Relaxed structures: InAl5N6

Hydrostatic pressure was applied to InAl5N6. The atoms and the lattice relaxed at each pressure.

InAl5N6 (P3m1), relaxed in SCAN (VASP):
{"group": "P3m1", "cell": {"a": 3.165, "c": 15.437}, "sites": [["Al", "1a", 0, 0, 0.1739], ["Al", "1a", 0, 0, 0.4937], ["Al", "1c", "2/3", "1/3", 0.0136], ["Al", "1c", "2/3", "1/3", 0.3342], ["Al", "1c", "2/3", "1/3", 0.6533], ["In", "1a", 0, 0, 0.8352], ["N", "1a", 0, 0, 0.2963], ["N", "1a", 0, 0, 0.6159], ["N", "1a", 0, 0, 0.9771], ["N", "1c", "2/3", "1/3", 0.1361], ["N", "1c", "2/3", "1/3", 0.4563], ["N", "1c", "2/3", "1/3", 0.7742]]}

InAl5N6 (P3m1), at 5 GPa, relaxed in PBEsol (VASP):
{"group": "P3m1", "cell": {"a": 3.148, "c": 15.326}, "sites": [["Al", "1a", 0, 0, 0.1736], ["Al", "1a", 0, 0, 0.4935], ["Al", "1c", "2/3", "1/3", 0.0136], ["Al", "1c", "2/3", "1/3", 0.3335], ["Al", "1c", "2/3", "1/3", 0.6531], ["In", "1a", 0, 0, 0.8358], ["N", "1a", 0, 0, 0.2963], ["N", "1a", 0, 0, 0.6162], ["N", "1a", 0, 0, 0.9772], ["N", "1c", "2/3", "1/3", 0.1364], ["N", "1c", "2/3", "1/3", 0.4562], ["N", "1c", "2/3", "1/3", 0.7746]]}

InAl5N6 (P3m1), at 5 GPa, relaxed in SCAN (VASP):
{"group": "P3m1", "cell": {"a": 3.139, "c": 15.315}, "sites": [["Al", "1a", 0, 0, 0.1739], ["Al", "1a", 0, 0, 0.4937], ["Al", "1c", "2/3", "1/3", 0.0136], ["Al", "1c", "2/3", "1/3", 0.3342], ["Al", "1c", "2/3", "1/3", 0.6531], ["In", "1a", 0, 0, 0.8355], ["N", "1a", 0, 0, 0.2964], ["N", "1a", 0, 0, 0.6159], ["N", "1a", 0, 0, 0.9772], ["N", "1c", "2/3", "1/3", 0.1362], ["N", "1c", "2/3", "1/3", 0.4564], ["N", "1c", "2/3", "1/3", 0.7739]]}

InAl5N6 (P3m1), at 10 GPa, relaxed in PBEsol (VASP):
{"group": "P3m1", "cell": {"a": 3.124, "c": 15.207}, "sites": [["Al", "1a", 0, 0, 0.1736], ["Al", "1a", 0, 0, 0.4933], ["Al", "1c", "2/3", "1/3", 0.0137], ["Al", "1c", "2/3", "1/3", 0.3335], ["Al", "1c", "2/3", "1/3", 0.6529], ["In", "1a", 0, 0, 0.8362], ["N", "1a", 0, 0, 0.2963], ["N", "1a", 0, 0, 0.6161], ["N", "1a", 0, 0, 0.9774], ["N", "1c", "2/3", "1/3", 0.1365], ["N", "1c", "2/3", "1/3", 0.4562], ["N", "1c", "2/3", "1/3", 0.7743]]}

InAl5N6 (P3m1), at 10 GPa, relaxed in SCAN (VASP):
{"group": "P3m1", "cell": {"a": 3.116, "c": 15.202}, "sites": [["Al", "1a", 0, 0, 0.1738], ["Al", "1a", 0, 0, 0.4935], ["Al", "1c", "2/3", "1/3", 0.0138], ["Al", "1c", "2/3", "1/3", 0.334], ["Al", "1c", "2/3", "1/3", 0.6528], ["In", "1a", 0, 0, 0.8359], ["N", "1a", 0, 0, 0.2964], ["N", "1a", 0, 0, 0.6158], ["N", "1a", 0, 0, 0.9775], ["N", "1c", "2/3", "1/3", 0.1363], ["N", "1c", "2/3", "1/3", 0.4563], ["N", "1c", "2/3", "1/3", 0.7738]]}

InAl5N6 (P3m1), at 15 GPa, relaxed in PBEsol (VASP):
{"group": "P3m1", "cell": {"a": 3.102, "c": 15.098}, "sites": [["Al", "1a", 0, 0, 0.1736], ["Al", "1a", 0, 0, 0.4932], ["Al", "1c", "2/3", "1/3", 0.0138], ["Al", "1c", "2/3", "1/3", 0.3334], ["Al", "1c", "2/3", "1/3", 0.6526], ["In", "1a", 0, 0, 0.8365], ["N", "1a", 0, 0, 0.2964], ["N", "1a", 0, 0, 0.616], ["N", "1a", 0, 0, 0.9776], ["N", "1c", "2/3", "1/3", 0.1367], ["N", "1c", "2/3", "1/3", 0.4562], ["N", "1c", "2/3", "1/3", 0.7741]]}

InAl5N6 (P3m1), at 15 GPa, relaxed in SCAN (VASP):
{"group": "P3m1", "cell": {"a": 3.095, "c": 15.096}, "sites": [["Al", "1a", 0, 0, 0.1734], ["Al", "1a", 0, 0, 0.4935], ["Al", "1c", "2/3", "1/3", 0.0142], ["Al", "1c", "2/3", "1/3", 0.3334], ["Al", "1c", "2/3", "1/3", 0.6527], ["In", "1a", 0, 0, 0.8367], ["N", "1a", 0, 0, 0.2959], ["N", "1a", 0, 0, 0.6159], ["N", "1a", 0, 0, 0.978], ["N", "1c", "2/3", "1/3", 0.1365], ["N", "1c", "2/3", "1/3", 0.456], ["N", "1c", "2/3", "1/3", 0.7738]]}

InAl5N6 (P3m1), at 20 GPa, relaxed in PBEsol (VASP):
{"group": "P3m1", "cell": {"a": 3.082, "c": 14.997}, "sites": [["Al", "1a", 0, 0, 0.1736], ["Al", "1a", 0, 0, 0.493], ["Al", "1c", "2/3", "1/3", 0.0139], ["Al", "1c", "2/3", "1/3", 0.3333], ["Al", "1c", "2/3", "1/3", 0.6523], ["In", "1a", 0, 0, 0.8368], ["N", "1a", 0, 0, 0.2965], ["N", "1a", 0, 0, 0.6159], ["N", "1a", 0, 0, 0.9778], ["N", "1c", "2/3", "1/3", 0.1368], ["N", "1c", "2/3", "1/3", 0.4562], ["N", "1c", "2/3", "1/3", 0.7739]]}

InAl5N6 (P3m1), at 20 GPa, relaxed in SCAN (VASP):
{"group": "P3m1", "cell": {"a": 3.075, "c": 15.004}, "sites": [["Al", "1a", 0, 0, 0.1735], ["Al", "1a", 0, 0, 0.4933], ["Al", "1c", "2/3", "1/3", 0.0145], ["Al", "1c", "2/3", "1/3", 0.3333], ["Al", "1c", "2/3", "1/3", 0.6523], ["In", "1a", 0, 0, 0.837], ["N", "1a", 0, 0, 0.296], ["N", "1a", 0, 0, 0.6157], ["N", "1a", 0, 0, 0.9783], ["N", "1c", "2/3", "1/3", 0.1368], ["N", "1c", "2/3", "1/3", 0.4559], ["N", "1c", "2/3", "1/3", 0.7735]]}
